Relaxed structures from a DFT study of Ru on W's site in WSe2 (P63/mmc)

They can include metastable forms and reference structures, such as a clean host or a free molecule. Learned potentials proposed many of the starting structures, and made any amorphous part.

A periodic cell (RuSe76W37, charge -1, atomic moments summing to 0.9 μB), relaxed in r2SCAN+rVV10:
114
Lattice="-11.5501 -8.5737 0 -13.2001 5.7158 0 -6.6001 0 -13.1509" pbc="T T T"
Se -18.151 -4.647 -11.59
Se -26.405 -1.929 -11.552
Se -9.913 -1.919 -11.553
Se -16.494 3.81 -11.553
Se -24.746 -4.774 -11.515
Se -21.437 -4.781 -11.52
Se -14.868 -4.779 -11.517
Se -23.11 -1.919 -11.528
Se -19.807 -1.885 -11.522
Se -16.489 -1.883 -11.525
Se -13.196 -1.915 -11.524
Se -24.762 0.938 -11.52
Se -21.468 0.939 -11.526
Se -11.542 0.933 -11.543
Se -18.141 0.951 -11.529
Se -14.843 0.956 -11.526
Se -19.803 3.752 -11.545
Se -16.606 -7.603 -11.42
Se -8.16 0.952 -11.429
W -14.802 -6.695 -9.864
Ru -18.182 -6.376 -9.864
W -26.412 -3.811 -9.863
W -23.088 -3.818 -9.863
W -19.786 -3.791 -9.864
W -16.518 -3.784 -9.864
W -13.213 -3.82 -9.863
W -8.244 -1.086 -9.863
W -24.771 -0.981 -9.863
W -21.467 -0.957 -9.863
W -11.539 -0.959 -9.863
W -18.145 -0.94 -9.863
W -14.839 -0.947 -9.863
W -23.116 1.909 -9.863
W -19.804 1.882 -9.863
W -16.49 1.922 -9.863
W -13.184 1.884 -9.863
W -9.93 1.883 -9.863
W -18.168 4.638 -9.864
Se -16.606 -7.604 -8.306
Se -8.16 0.953 -8.298
Se -21.437 -4.781 -8.206
Se -14.869 -4.779 -8.21
Se -11.562 -4.778 -8.206
Se -26.406 -1.929 -8.175
Se -23.109 -1.919 -8.198
Se -19.806 -1.886 -8.205
Se -16.489 -1.883 -8.201
Se -13.196 -1.915 -8.202
Se -9.913 -1.919 -8.172
Se -21.467 0.939 -8.2
Se -11.543 0.933 -8.183
Se -18.141 0.951 -8.198
Se -14.843 0.956 -8.201
Se -19.802 3.752 -8.181
Se -16.495 3.81 -8.174
Se -13.196 3.801 -8.211
Se -18.152 -4.648 -8.138
Se -18.148 -6.667 -4.953
Se -14.852 -6.67 -4.953
Se -11.55 -6.667 -4.952
Se -23.101 -3.81 -4.95
Se -19.801 -3.81 -4.95
Se -13.201 -3.812 -4.952
Se -9.9 -3.811 -4.952
Se -21.45 -0.953 -4.951
Se -14.851 -0.952 -4.952
Se -11.55 -0.952 -4.955
Se -8.248 -0.95 -4.955
Se -4.949 -0.949 -4.953
Se -19.8 1.903 -4.952
Se -16.5 1.907 -4.951
Se -13.2 1.907 -4.952
Se -9.897 1.906 -4.956
Se -14.849 4.763 -4.95
Se -16.498 -3.81 -4.95
Se -18.151 -0.953 -4.95
W -13.199 -7.62 -3.288
W -21.45 -4.763 -3.287
W -18.15 -4.763 -3.287
W -14.849 -4.766 -3.286
W -11.549 -4.763 -3.287
W -8.25 -4.764 -3.287
W -23.101 -1.904 -3.287
W -19.801 -1.906 -3.285
W -16.499 -1.905 -3.286
W -13.199 -1.904 -3.289
W -9.899 -1.904 -3.291
W -6.599 -1.905 -3.29
W -18.15 0.953 -3.287
W -14.849 0.953 -3.288
W -11.549 0.952 -3.291
W -8.248 0.954 -3.289
W -4.95 0.954 -3.286
W -16.5 3.812 -3.287
W -13.199 3.811 -3.285
Se -14.847 -6.67 -1.619
Se -11.55 -6.667 -1.622
Se -23.1 -3.808 -1.621
Se -19.801 -3.812 -1.623
Se -16.499 -3.811 -1.622
Se -13.2 -3.809 -1.624
Se -9.899 -3.808 -1.625
Se -6.601 -3.81 -1.624
Se -21.453 -0.953 -1.62
Se -18.15 -0.952 -1.623
Se -14.849 -0.952 -1.624
Se -11.548 -0.952 -1.626
Se -8.249 -0.952 -1.626
Se -4.951 -0.953 -1.623
Se -16.499 1.906 -1.624
Se -13.198 1.903 -1.624
Se -9.9 1.905 -1.625
Se -6.6 1.906 -1.622
Se -14.85 4.766 -1.621

A periodic cell (RuSe76W37, charge +1, atomic moments summing to 0.9 μB), relaxed in r2SCAN+rVV10:
114
Lattice="-11.5501 -8.5737 0 -13.2001 5.7158 0 -6.6001 0 -13.1509" pbc="T T T"
Se -16.56 -7.612 -11.466
Se -24.744 -4.752 -11.524
Se -21.437 -4.755 -11.523
Se -14.864 -4.757 -11.524
Se -18.15 -4.691 -11.538
Se -26.413 -1.9 -11.532
Se -23.109 -1.897 -11.529
Se -19.805 -1.869 -11.53
Se -16.494 -1.869 -11.532
Se -13.199 -1.895 -11.526
Se -9.913 -1.902 -11.546
Se -24.759 0.96 -11.525
Se -21.461 0.959 -11.528
Se -18.143 0.966 -11.53
Se -14.84 0.969 -11.527
Se -11.537 0.959 -11.533
Se -8.19 0.962 -11.466
Se -19.801 3.789 -11.537
Se -16.486 3.817 -11.547
W -14.854 -6.668 -9.863
Ru -18.15 -6.493 -9.863
W -26.406 -3.801 -9.863
W -23.091 -3.798 -9.863
W -19.785 -3.769 -9.863
W -16.515 -3.769 -9.863
W -13.21 -3.802 -9.863
W -8.254 -1.021 -9.863
W -24.763 -0.947 -9.863
W -21.464 -0.94 -9.863
W -18.147 -0.93 -9.863
W -14.843 -0.935 -9.863
W -11.543 -0.944 -9.863
W -23.109 1.92 -9.863
W -19.802 1.901 -9.863
W -16.493 1.925 -9.863
W -13.185 1.915 -9.863
W -9.897 1.907 -9.863
W -18.146 4.695 -9.863
Se -16.56 -7.612 -8.26
Se -8.19 0.962 -8.261
Se -21.437 -4.755 -8.203
Se -14.864 -4.757 -8.203
Se -11.558 -4.756 -8.201
Se -18.15 -4.691 -8.188
Se -26.413 -1.9 -8.194
Se -23.109 -1.897 -8.197
Se -19.805 -1.869 -8.196
Se -16.494 -1.87 -8.194
Se -13.198 -1.896 -8.2
Se -9.913 -1.902 -8.18
Se -21.461 0.959 -8.199
Se -18.143 0.966 -8.197
Se -14.84 0.969 -8.2
Se -11.537 0.959 -8.194
Se -19.801 3.789 -8.19
Se -16.486 3.817 -8.18
Se -13.194 3.822 -8.203
Se -14.851 -6.67 -4.952
Se -11.55 -6.668 -4.952
Se -23.1 -3.811 -4.951
Se -13.201 -3.811 -4.951
Se -9.899 -3.811 -4.951
Se -21.45 -0.952 -4.95
Se -14.851 -0.953 -4.951
Se -11.55 -0.952 -4.951
Se -8.249 -0.951 -4.951
Se -4.95 -0.952 -4.95
Se -16.5 1.905 -4.95
Se -13.2 1.905 -4.951
Se -9.898 1.905 -4.952
Se -14.849 4.763 -4.95
Se -18.149 -6.668 -4.949
Se -19.799 -3.81 -4.95
Se -16.5 -3.81 -4.95
Se -18.15 -0.953 -4.949
Se -19.8 1.904 -4.95
W -13.2 -7.621 -3.289
W -21.449 -4.763 -3.288
W -18.149 -4.763 -3.286
W -14.85 -4.764 -3.288
W -11.55 -4.763 -3.289
W -8.25 -4.764 -3.287
W -23.1 -1.905 -3.289
W -19.8 -1.905 -3.286
W -16.5 -1.905 -3.287
W -13.2 -1.905 -3.289
W -9.9 -1.904 -3.289
W -6.6 -1.905 -3.288
W -18.15 0.953 -3.287
W -14.85 0.953 -3.288
W -11.549 0.953 -3.289
W -8.249 0.954 -3.287
W -4.949 0.953 -3.286
W -16.5 3.811 -3.288
W -13.199 3.811 -3.288
Se -14.848 -6.67 -1.623
Se -11.55 -6.668 -1.627
Se -23.1 -3.809 -1.625
Se -19.8 -3.811 -1.624
Se -16.499 -3.811 -1.624
Se -13.2 -3.81 -1.626
Se -9.901 -3.809 -1.625
Se -6.6 -3.811 -1.625
Se -21.452 -0.954 -1.623
Se -18.15 -0.952 -1.624
Se -14.85 -0.952 -1.625
Se -11.55 -0.952 -1.626
Se -8.25 -0.953 -1.625
Se -4.95 -0.953 -1.625
Se -16.499 1.905 -1.625
Se -13.2 1.905 -1.625
Se -9.9 1.905 -1.625
Se -6.599 1.905 -1.623
Se -14.85 4.764 -1.625

A periodic cell (RuSe36W17, charge -2), relaxed in r2SCAN+rVV10:
54
Lattice="9.9001 0 0 4.95 8.5737 0 0 0 13.1509" pbc="T T T"
Se 9.966 3.882 1.546
Se 1.707 1.03 1.582
Se 4.966 0.96 1.558
Se 8.213 0.951 1.609
Se 6.643 3.819 1.595
Se 3.364 3.874 1.551
Se 4.953 6.742 1.599
Se 8.258 6.708 1.56
Se 11.547 6.713 1.553
W 3.396 1.988 3.21
W 4.978 4.806 3.238
W 8.282 4.81 3.232
W 11.64 4.842 3.204
W 9.894 7.63 3.239
W 6.628 7.676 3.234
W 6.579 1.881 3.271
W 13.132 7.652 3.279
Ru 9.614 1.699 3.393
Se 1.637 1.042 4.822
Se 9.945 3.758 4.787
Se 4.912 0.959 4.931
Se 6.64 3.846 4.89
Se 3.337 3.861 4.897
Se 4.971 6.725 4.896
Se 8.247 6.694 4.906
Se 11.516 6.659 4.936
Se 8.104 0.904 5.028
Se 3.303 1.91 8.184
Se 6.602 1.912 8.184
Se 9.907 1.908 8.182
Se 4.95 4.768 8.182
Se 8.254 4.771 8.178
Se 11.552 4.767 8.173
Se 6.602 7.627 8.169
Se 9.897 7.621 8.185
Se 13.202 7.622 8.179
W 1.663 0.947 9.848
W 4.959 0.96 9.848
W 8.256 0.959 9.842
W 3.294 3.823 9.843
W 6.609 3.822 9.844
W 9.913 3.828 9.847
W 4.963 6.682 9.844
W 8.239 6.68 9.848
W 11.557 6.664 9.848
Se 3.304 1.908 11.518
Se 6.606 1.911 11.508
Se 9.904 1.907 11.506
Se 4.951 4.768 11.509
Se 8.255 4.768 11.514
Se 11.548 4.767 11.526
Se 6.6 7.629 11.526
Se 9.901 7.619 11.514
Se 13.203 7.624 11.508

A periodic cell (RuSe36W17, charge +2), relaxed in HSE06:
54
Lattice="9.9001 0 0 4.95 8.5737 0 0 0 13.1509" pbc="T T T"
Se 4.95 0.948 1.619
Se 8.275 0.966 1.647
Se 3.296 3.808 1.619
Se 6.606 3.811 1.619
Se 4.953 6.673 1.619
Se 8.262 6.676 1.59
Se 11.545 6.672 1.613
Se 1.628 0.955 1.654
Se 9.892 3.795 1.653
W 3.297 1.894 3.273
W 6.598 1.895 3.274
Ru 9.895 1.902 3.274
W 4.945 4.757 3.272
W 8.242 4.792 3.273
W 11.541 4.767 3.272
W 6.623 7.597 3.273
W 9.893 7.615 3.273
W 13.188 7.619 3.273
Se 4.95 0.947 4.928
Se 1.631 0.953 4.895
Se 8.274 0.964 4.901
Se 3.296 3.809 4.926
Se 6.605 3.811 4.928
Se 9.893 3.793 4.893
Se 4.953 6.67 4.926
Se 11.546 6.67 4.932
Se 8.262 6.675 4.956
Se 3.3 1.903 8.199
Se 6.599 1.903 8.199
Se 9.9 1.904 8.2
Se 4.949 4.762 8.202
Se 8.25 4.762 8.198
Se 11.549 4.762 8.198
Se 6.6 7.62 8.199
Se 9.899 7.62 8.2
Se 13.199 7.62 8.199
W 1.655 0.956 9.849
W 4.955 0.956 9.849
W 8.254 0.956 9.848
W 3.304 3.814 9.849
W 6.606 3.813 9.848
W 9.905 3.815 9.847
W 4.955 6.674 9.849
W 8.255 6.672 9.849
W 11.555 6.672 9.848
Se 3.299 1.903 11.499
Se 6.6 1.903 11.498
Se 9.9 1.904 11.496
Se 4.95 4.761 11.496
Se 8.251 4.761 11.498
Se 11.548 4.762 11.498
Se 6.6 7.621 11.499
Se 9.9 7.619 11.497
Se 13.198 7.62 11.498

A periodic cell (RuSe36W17, charge +1, net moment 1 μB), relaxed in HSE06:
54
Lattice="9.9001 0 0 4.95 8.5737 0 0 0 13.1509" pbc="T T T"
Se 4.96 0.965 1.632
Se 3.303 3.807 1.639
Se 6.631 3.809 1.637
Se 9.913 3.875 1.628
Se 4.963 6.636 1.617
Se 8.276 6.691 1.606
Se 11.551 6.693 1.617
Se 1.595 0.958 1.702
Se 8.327 0.96 1.699
W 3.304 1.903 3.288
W 6.611 1.905 3.287
Ru 9.906 2.067 3.287
W 4.962 4.75 3.287
W 8.273 4.807 3.287
W 11.549 4.794 3.287
W 6.605 7.538 3.286
W 13.22 7.549 3.286
W 9.905 7.637 3.287
Se 1.596 0.957 4.874
Se 4.961 0.965 4.943
Se 8.328 0.959 4.875
Se 3.303 3.807 4.936
Se 6.632 3.809 4.937
Se 9.913 3.875 4.946
Se 4.963 6.636 4.956
Se 8.276 6.69 4.968
Se 11.552 6.693 4.957
Se 3.311 1.908 8.212
Se 6.613 1.907 8.212
Se 9.912 1.91 8.214
Se 4.962 4.765 8.214
Se 8.262 4.768 8.213
Se 11.563 4.768 8.213
Se 6.612 7.626 8.213
Se 9.912 7.627 8.214
Se 13.213 7.625 8.213
W 1.667 0.962 9.863
W 4.967 0.963 9.862
W 8.268 0.962 9.863
W 3.317 3.817 9.862
W 6.618 3.817 9.862
W 9.917 3.82 9.862
W 4.968 6.677 9.863
W 8.267 6.678 9.863
W 11.568 6.678 9.862
Se 3.311 1.908 11.513
Se 6.613 1.908 11.513
Se 9.912 1.91 11.511
Se 4.962 4.765 11.511
Se 8.262 4.768 11.511
Se 11.563 4.768 11.511
Se 6.612 7.626 11.512
Se 9.913 7.626 11.511
Se 13.213 7.625 11.512

A periodic cell (RuSe36W17), relaxed in HSE06:
54
Lattice="9.9001 0 0 4.95 8.5737 0 0 0 13.1509" pbc="T T T"
Se 4.958 0.975 1.633
Se 9.917 3.941 1.597
Se 4.964 6.578 1.607
Se 8.266 6.709 1.613
Se 11.558 6.717 1.614
Se 1.536 0.956 1.738
Se 8.389 0.955 1.741
Se 3.284 3.791 1.651
Se 6.651 3.792 1.652
W 3.291 1.881 3.287
W 6.621 1.883 3.287
Ru 9.908 2.214 3.287
W 4.961 4.721 3.288
W 8.303 4.826 3.287
W 11.526 4.821 3.287
W 6.564 7.49 3.287
W 13.251 7.493 3.286
W 9.905 7.656 3.287
Se 1.538 0.955 4.837
Se 8.388 0.954 4.833
Se 4.959 0.974 4.942
Se 3.284 3.79 4.923
Se 6.652 3.791 4.923
Se 9.918 3.941 4.978
Se 4.963 6.578 4.965
Se 8.266 6.71 4.961
Se 11.56 6.717 4.959
Se 3.309 1.905 8.211
Se 6.614 1.904 8.211
Se 9.911 1.908 8.212
Se 4.962 4.759 8.213
Se 8.26 4.765 8.214
Se 11.563 4.766 8.213
Se 6.611 7.624 8.213
Se 9.912 7.625 8.214
Se 13.214 7.623 8.213
W 1.666 0.96 9.863
W 4.967 0.961 9.862
W 8.269 0.96 9.863
W 3.317 3.814 9.863
W 6.618 3.813 9.863
W 9.917 3.818 9.863
W 4.968 6.672 9.862
W 8.267 6.677 9.863
W 11.569 6.677 9.862
Se 3.31 1.905 11.514
Se 6.614 1.904 11.514
Se 9.912 1.908 11.513
Se 4.962 4.759 11.512
Se 8.26 4.765 11.511
Se 11.564 4.766 11.511
Se 6.611 7.623 11.512
Se 9.913 7.624 11.511
Se 13.215 7.622 11.512

A periodic cell (RuSe36W17, charge -1, net moment 1 μB), relaxed in HSE06:
54
Lattice="9.9001 0 0 4.95 8.5737 0 0 0 13.1509" pbc="T T T"
Se 4.971 0.949 1.576
Se 9.913 3.943 1.584
Se 4.967 6.593 1.609
Se 8.265 6.705 1.623
Se 11.557 6.707 1.623
Se 8.368 0.969 1.749
Se 3.289 3.783 1.657
Se 6.64 3.791 1.655
Se 1.549 0.986 1.755
W 3.379 1.854 3.287
W 6.556 1.868 3.288
Ru 9.887 2.213 3.287
W 4.961 4.731 3.287
W 8.293 4.814 3.287
W 11.531 4.806 3.287
W 6.569 7.508 3.287
W 13.25 7.5 3.286
W 9.904 7.67 3.288
Se 1.55 0.984 4.822
Se 8.368 0.968 4.826
Se 3.289 3.784 4.917
Se 6.641 3.792 4.919
Se 4.968 0.948 4.999
Se 9.912 3.943 4.99
Se 4.966 6.592 4.964
Se 8.265 6.704 4.951
Se 11.559 6.707 4.95
Se 3.31 1.905 8.209
Se 6.615 1.904 8.21
Se 9.912 1.908 8.209
Se 4.962 4.76 8.21
Se 8.261 4.765 8.212
Se 11.564 4.765 8.212
Se 6.611 7.624 8.21
Se 9.912 7.625 8.212
Se 13.215 7.624 8.21
W 1.665 0.961 9.863
W 4.966 0.96 9.863
W 8.271 0.959 9.863
W 3.318 3.813 9.863
W 6.617 3.814 9.863
W 9.917 3.816 9.863
W 4.967 6.672 9.862
W 8.267 6.676 9.863
W 11.569 6.677 9.862
Se 3.31 1.905 11.517
Se 6.615 1.904 11.516
Se 9.913 1.907 11.517
Se 4.963 4.761 11.515
Se 8.261 4.765 11.512
Se 11.565 4.766 11.512
Se 6.611 7.624 11.514
Se 9.914 7.623 11.513
Se 13.215 7.622 11.514

A periodic cell (RuSe36W17, charge -2), relaxed in HSE06:
54
Lattice="9.9001 0 0 4.95 8.5737 0 0 0 13.1509" pbc="T T T"
Se 11.526 6.706 1.489
Se 1.757 0.884 1.578
Se 4.981 0.934 1.628
Se 6.542 3.86 1.605
Se 8.275 6.66 1.62
Se 3.242 3.812 1.667
Se 4.937 6.7 1.655
Se 8.308 1.013 1.759
Se 9.902 3.719 1.767
Ru 10.155 1.723 3.286
W 3.306 1.851 3.284
W 6.514 2.007 3.284
W 4.922 4.774 3.285
W 8.141 4.792 3.283
W 11.549 4.972 3.283
W 13.071 7.531 3.284
W 6.649 7.628 3.285
W 9.966 7.574 3.283
Se 8.309 1.014 4.81
Se 9.906 3.722 4.797
Se 4.981 0.933 4.939
Se 3.241 3.814 4.901
Se 4.935 6.701 4.917
Se 8.277 6.661 4.945
Se 1.761 0.885 4.991
Se 6.545 3.861 4.963
Se 11.531 6.71 5.075
Se 3.297 1.911 8.211
Se 6.596 1.909 8.206
Se 9.896 1.909 8.202
Se 4.944 4.768 8.204
Se 8.242 4.763 8.209
Se 11.541 4.764 8.2
Se 6.593 7.62 8.207
Se 9.896 7.625 8.208
Se 13.194 7.627 8.205
W 1.648 0.956 9.858
W 4.957 0.96 9.862
W 8.25 0.966 9.859
W 3.294 3.827 9.86
W 6.595 3.814 9.861
W 9.902 3.817 9.86
W 4.95 6.675 9.86
W 8.249 6.676 9.861
W 11.548 6.669 9.859
Se 3.295 1.911 11.509
Se 6.6 1.908 11.518
Se 9.898 1.907 11.514
Se 4.942 4.769 11.516
Se 8.244 4.764 11.514
Se 11.541 4.767 11.519
Se 6.595 7.623 11.514
Se 9.898 7.622 11.513
Se 13.194 7.628 11.513

A periodic cell (RuSe36W17), relaxed in HSE06:
54
Lattice="9.9001 0 0 4.95 8.5737 0 0 0 13.1509" pbc="T T T"
Se 1.69 0.928 1.619
Se 4.951 0.942 1.619
Se 3.289 3.819 1.631
Se 6.58 3.828 1.614
Se 4.949 6.687 1.629
Se 8.265 6.672 1.603
Se 11.535 6.681 1.575
Se 8.268 0.973 1.683
Se 9.898 3.741 1.712
Ru 9.983 1.792 3.275
W 3.31 1.902 3.274
W 6.548 1.941 3.274
W 4.94 4.775 3.274
W 8.196 4.797 3.274
W 11.56 4.836 3.274
W 6.628 7.608 3.274
W 9.912 7.6 3.274
W 13.152 7.583 3.273
Se 9.899 3.74 4.835
Se 1.691 0.928 4.93
Se 4.951 0.941 4.929
Se 8.268 0.973 4.864
Se 3.289 3.819 4.918
Se 6.581 3.827 4.934
Se 4.948 6.687 4.919
Se 8.265 6.671 4.944
Se 11.537 6.682 4.972
Se 3.298 1.907 8.197
Se 6.598 1.907 8.197
Se 9.898 1.906 8.196
Se 4.947 4.764 8.197
Se 8.249 4.763 8.197
Se 11.546 4.763 8.196
Se 6.598 7.621 8.198
Se 9.898 7.623 8.199
Se 13.198 7.623 8.196
W 1.652 0.959 9.848
W 4.954 0.959 9.848
W 8.254 0.959 9.848
W 3.302 3.817 9.848
W 6.603 3.816 9.848
W 9.903 3.814 9.848
W 4.952 6.674 9.848
W 8.253 6.673 9.848
W 11.553 6.673 9.847
Se 3.298 1.907 11.498
Se 6.599 1.906 11.499
Se 9.898 1.905 11.499
Se 4.947 4.764 11.498
Se 8.249 4.762 11.499
Se 11.547 4.763 11.499
Se 6.598 7.621 11.498
Se 9.899 7.622 11.497
Se 13.198 7.623 11.498

A periodic cell (RuSe36W17, charge +2), relaxed in DD-RSH-CAM:
54
Lattice="9.9001 0 0 4.95 8.5737 0 0 0 13.1509" pbc="T T T"
Se 4.951 0.949 1.615
Se 8.277 0.967 1.646
Se 3.297 3.809 1.613
Se 6.605 3.812 1.613
Se 4.953 6.672 1.613
Se 8.262 6.676 1.585
Se 11.546 6.672 1.61
Se 1.626 0.956 1.653
Se 9.892 3.794 1.651
W 3.296 1.896 3.274
W 6.598 1.897 3.274
Ru 9.896 1.902 3.274
W 4.945 4.757 3.272
W 8.239 4.792 3.274
W 11.543 4.766 3.272
W 6.621 7.594 3.273
W 9.893 7.614 3.273
W 13.19 7.617 3.272
Se 4.951 0.948 4.932
Se 1.63 0.953 4.896
Se 8.276 0.965 4.901
Se 3.297 3.809 4.932
Se 6.605 3.812 4.933
Se 9.893 3.792 4.894
Se 4.954 6.67 4.932
Se 11.546 6.671 4.936
Se 8.263 6.675 4.961
Se 3.299 1.902 8.195
Se 6.599 1.902 8.195
Se 9.9 1.903 8.196
Se 4.949 4.762 8.198
Se 8.25 4.761 8.194
Se 11.549 4.761 8.194
Se 6.6 7.62 8.195
Se 9.899 7.62 8.196
Se 13.199 7.62 8.195
W 1.655 0.956 9.849
W 4.955 0.956 9.849
W 8.255 0.956 9.848
W 3.304 3.814 9.849
W 6.607 3.813 9.848
W 9.905 3.815 9.847
W 4.955 6.674 9.85
W 8.255 6.672 9.849
W 11.555 6.672 9.848
Se 3.299 1.903 11.503
Se 6.6 1.903 11.502
Se 9.899 1.904 11.5
Se 4.949 4.761 11.5
Se 8.251 4.761 11.502
Se 11.547 4.762 11.502
Se 6.6 7.621 11.503
Se 9.899 7.619 11.501
Se 13.198 7.62 11.502

A periodic cell (RuSe36W17, charge +1, net moment 1 μB), relaxed in DD-RSH-CAM:
54
Lattice="9.9001 0 0 4.95 8.5737 0 0 0 13.1509" pbc="T T T"
Se 4.96 0.966 1.629
Se 3.301 3.804 1.636
Se 6.634 3.807 1.634
Se 9.913 3.875 1.63
Se 4.963 6.635 1.617
Se 8.275 6.692 1.602
Se 11.554 6.695 1.615
Se 1.589 0.96 1.701
Se 8.334 0.964 1.698
W 3.301 1.897 3.288
W 6.613 1.9 3.287
Ru 9.907 2.071 3.287
W 4.963 4.745 3.287
W 8.276 4.809 3.287
W 11.545 4.795 3.287
W 6.608 7.541 3.287
W 9.905 7.637 3.287
W 13.219 7.554 3.286
Se 1.59 0.959 4.874
Se 4.961 0.965 4.945
Se 8.335 0.964 4.875
Se 3.301 3.804 4.938
Se 6.634 3.806 4.94
Se 9.913 3.875 4.944
Se 4.963 6.634 4.956
Se 8.275 6.691 4.972
Se 11.555 6.694 4.959
Se 3.31 1.908 8.207
Se 6.613 1.907 8.207
Se 9.912 1.909 8.209
Se 4.962 4.765 8.21
Se 8.261 4.767 8.209
Se 11.562 4.767 8.209
Se 6.612 7.626 8.209
Se 9.912 7.626 8.21
Se 13.213 7.625 8.209
W 1.667 0.962 9.863
W 4.967 0.963 9.863
W 8.268 0.962 9.863
W 3.317 3.817 9.863
W 6.618 3.817 9.862
W 9.917 3.819 9.862
W 4.968 6.677 9.863
W 8.267 6.678 9.863
W 11.568 6.678 9.862
Se 3.311 1.908 11.518
Se 6.613 1.907 11.518
Se 9.912 1.91 11.516
Se 4.962 4.764 11.515
Se 8.262 4.767 11.515
Se 11.562 4.767 11.516
Se 6.611 7.625 11.517
Se 9.913 7.626 11.515
Se 13.213 7.624 11.516

A periodic cell (RuSe36W17), relaxed in DD-RSH-CAM:
54
Lattice="9.9001 0 0 4.95 8.5737 0 0 0 13.1509" pbc="T T T"
Se 4.958 0.975 1.63
Se 3.285 3.792 1.646
Se 6.651 3.793 1.647
Se 9.918 3.937 1.597
Se 4.964 6.581 1.604
Se 8.267 6.708 1.609
Se 11.558 6.716 1.609
Se 1.537 0.957 1.736
Se 8.388 0.956 1.738
W 3.291 1.884 3.287
W 6.62 1.886 3.287
Ru 9.908 2.209 3.287
W 4.961 4.722 3.288
W 8.301 4.824 3.287
W 11.528 4.819 3.287
W 6.566 7.491 3.287
W 13.249 7.494 3.286
W 9.905 7.655 3.287
Se 1.538 0.956 4.84
Se 8.388 0.954 4.836
Se 4.959 0.974 4.945
Se 3.285 3.791 4.928
Se 6.651 3.792 4.928
Se 9.918 3.938 4.977
Se 4.963 6.581 4.968
Se 8.267 6.708 4.965
Se 11.56 6.717 4.964
Se 3.309 1.905 8.207
Se 6.613 1.904 8.207
Se 9.911 1.908 8.208
Se 4.962 4.759 8.21
Se 8.26 4.765 8.21
Se 11.563 4.765 8.209
Se 6.61 7.624 8.209
Se 9.912 7.625 8.21
Se 13.214 7.623 8.209
W 1.666 0.96 9.863
W 4.967 0.961 9.862
W 8.269 0.96 9.863
W 3.317 3.814 9.863
W 6.618 3.813 9.863
W 9.917 3.818 9.863
W 4.969 6.672 9.862
W 8.267 6.677 9.863
W 11.569 6.677 9.862
Se 3.31 1.905 11.518
Se 6.613 1.903 11.518
Se 9.911 1.908 11.517
Se 4.962 4.759 11.516
Se 8.26 4.765 11.515
Se 11.563 4.766 11.515
Se 6.61 7.623 11.517
Se 9.913 7.624 11.515
Se 13.214 7.622 11.516

A periodic cell (RuSe36W17, charge -1, net moment 1 μB), relaxed in DD-RSH-CAM:
54
Lattice="9.9001 0 0 4.95 8.5737 0 0 0 13.1509" pbc="T T T"
Se 4.97 0.95 1.574
Se 9.914 3.94 1.583
Se 4.967 6.595 1.606
Se 8.266 6.704 1.619
Se 11.557 6.707 1.619
Se 8.368 0.97 1.746
Se 3.291 3.784 1.652
Se 6.64 3.791 1.65
Se 1.549 0.985 1.751
W 3.375 1.856 3.287
W 6.556 1.87 3.288
Ru 9.889 2.207 3.287
W 4.961 4.732 3.287
W 8.292 4.812 3.286
W 11.534 4.806 3.287
W 6.571 7.508 3.287
W 13.248 7.501 3.286
W 9.904 7.669 3.288
Se 1.55 0.984 4.826
Se 8.368 0.969 4.829
Se 3.291 3.784 4.921
Se 6.641 3.793 4.923
Se 4.967 0.949 5.001
Se 9.914 3.939 4.99
Se 4.966 6.594 4.967
Se 8.266 6.703 4.955
Se 11.559 6.707 4.955
Se 3.31 1.904 8.205
Se 6.615 1.904 8.206
Se 9.912 1.908 8.205
Se 4.962 4.76 8.206
Se 8.261 4.765 8.209
Se 11.564 4.765 8.208
Se 6.611 7.624 8.207
Se 9.912 7.625 8.208
Se 13.215 7.624 8.206
W 1.665 0.961 9.863
W 4.966 0.96 9.863
W 8.271 0.959 9.863
W 3.318 3.813 9.863
W 6.617 3.814 9.863
W 9.917 3.816 9.863
W 4.967 6.672 9.862
W 8.267 6.676 9.863
W 11.569 6.677 9.862
Se 3.31 1.905 11.521
Se 6.615 1.904 11.52
Se 9.912 1.907 11.521
Se 4.962 4.761 11.519
Se 8.26 4.765 11.516
Se 11.565 4.766 11.516
Se 6.61 7.623 11.518
Se 9.914 7.623 11.517
Se 13.215 7.622 11.518

A periodic cell (RuSe36W17, charge -2), relaxed in DD-RSH-CAM:
54
Lattice="9.9001 0 0 4.95 8.5737 0 0 0 13.1509" pbc="T T T"
Se 11.527 6.705 1.491
Se 1.754 0.887 1.579
Se 4.981 0.934 1.623
Se 6.544 3.858 1.602
Se 8.274 6.662 1.616
Se 3.245 3.814 1.662
Se 4.938 6.699 1.65
Se 8.309 1.014 1.755
Se 9.901 3.72 1.761
Ru 10.149 1.73 3.286
W 3.309 1.854 3.284
W 6.513 2.004 3.284
W 4.924 4.773 3.285
W 8.142 4.792 3.283
W 11.548 4.963 3.282
W 13.076 7.533 3.284
W 6.647 7.627 3.285
W 9.963 7.574 3.283
Se 8.31 1.014 4.813
Se 9.904 3.723 4.803
Se 4.981 0.933 4.944
Se 3.243 3.816 4.906
Se 4.935 6.7 4.921
Se 8.276 6.662 4.949
Se 1.759 0.888 4.991
Se 6.547 3.86 4.966
Se 11.533 6.709 5.073
Se 3.296 1.91 8.207
Se 6.595 1.908 8.202
Se 9.896 1.909 8.198
Se 4.944 4.767 8.2
Se 8.241 4.763 8.205
Se 11.541 4.764 8.196
Se 6.593 7.619 8.203
Se 9.896 7.625 8.204
Se 13.194 7.627 8.201
W 1.648 0.956 9.858
W 4.957 0.959 9.862
W 8.251 0.966 9.859
W 3.294 3.827 9.86
W 6.595 3.813 9.861
W 9.902 3.817 9.86
W 4.95 6.675 9.861
W 8.249 6.676 9.861
W 11.549 6.669 9.859
Se 3.295 1.911 11.513
Se 6.6 1.908 11.523
Se 9.898 1.907 11.518
Se 4.942 4.768 11.52
Se 8.243 4.763 11.518
Se 11.541 4.766 11.523
Se 6.594 7.623 11.518
Se 9.898 7.622 11.517
Se 13.194 7.628 11.517
